Monoclinic ReSSe from first principles

This crystal was derived from PtSSe (C2/m) by replacing Pt by Re.

We optimised the atoms and lattice with plane-wave r2SCAN+rVV10 in our DFT code, keeping the symmetry. For comparison we relaxed it with rVV10 (our DFT code) and optPBE-vdW (VASP).

Computing times, on virtual CPUs of a shared AMD EPYC server
Method | k-points | One run
r2SCAN+rVV10 (our DFT code) | 10×10×6 | 1.8 min on 1 CPU
r2SCAN+rVV10 (VASP) | 10×10×6 | not given
rVV10 (our DFT code) | 10×10×6 | 80 s on 1 CPU
optPBE-vdW (VASP) | 10×10×6 | not given
r2SCAN+SOC (our DFT code) | 10×10×6 | 2.6 min on 2 CPUs
HSE06 (our DFT code) | 6×6×3 | 80 s on 2 CPUs
One run is the wall time to compute the 6-atom cell from scratch, at fixed geometry with those k-points, plus any analysis of its bands, orbitals and charges, which differs between methods.

The cell's proportions changed by 33% as it relaxed. A machine-learned potential finds that this structure, once disturbed, distorts and gains at least 333 meV per atom. The formation energy's elemental references include the S8 molecule. optPBE-vdW is a nonlocal van der Waals functional whose exchange was fitted to molecular dimers. The density of states is a broadened average over interpolated bands, and can be 20% or more from the value at the Fermi level itself.

Monoclinic, C2/m (No. 12), with a = 13.075 Å, b = 3.138 Å, c = 5.446 Å, β = 96.9°
S 4i (0.3787, 0, 0.132)
Se 4i (0.1367, 0, 0.372)
Re 2a (0, 0, 0), 2d (0, 1/2, 1/2)

Property | Method and value
Formation energy (eV/atom) | r2SCAN+rVV10 gives −0.197, rVV10 gives −0.132, optPBE-vdW gives −0.160
Volume per atom (Å³) | r2SCAN+rVV10 gives 18.48, rVV10 gives 19.22, optPBE-vdW gives 19.44
Bulk modulus (GPa) | rVV10 gives 49, optPBE-vdW gives 39
Density of states at E_F (states/eV per atom) | r2SCAN+rVV10 gives 0.73, rVV10 gives 0.79, optPBE-vdW gives 0.78
Shear modulus (GPa) | rVV10 gives 30, optPBE-vdW gives 27
Highest phonon at Γ (cm⁻¹) | r2SCAN+rVV10 gives 354, rVV10 gives 331, optPBE-vdW gives 337

It has no band gap in r2SCAN+rVV10, and the states at the Fermi level are mainly Re d and Se p.

At 0 K, r2SCAN+rVV10 finds it unstable, with imaginary vibration at the zone centre (down to 251i cm⁻¹).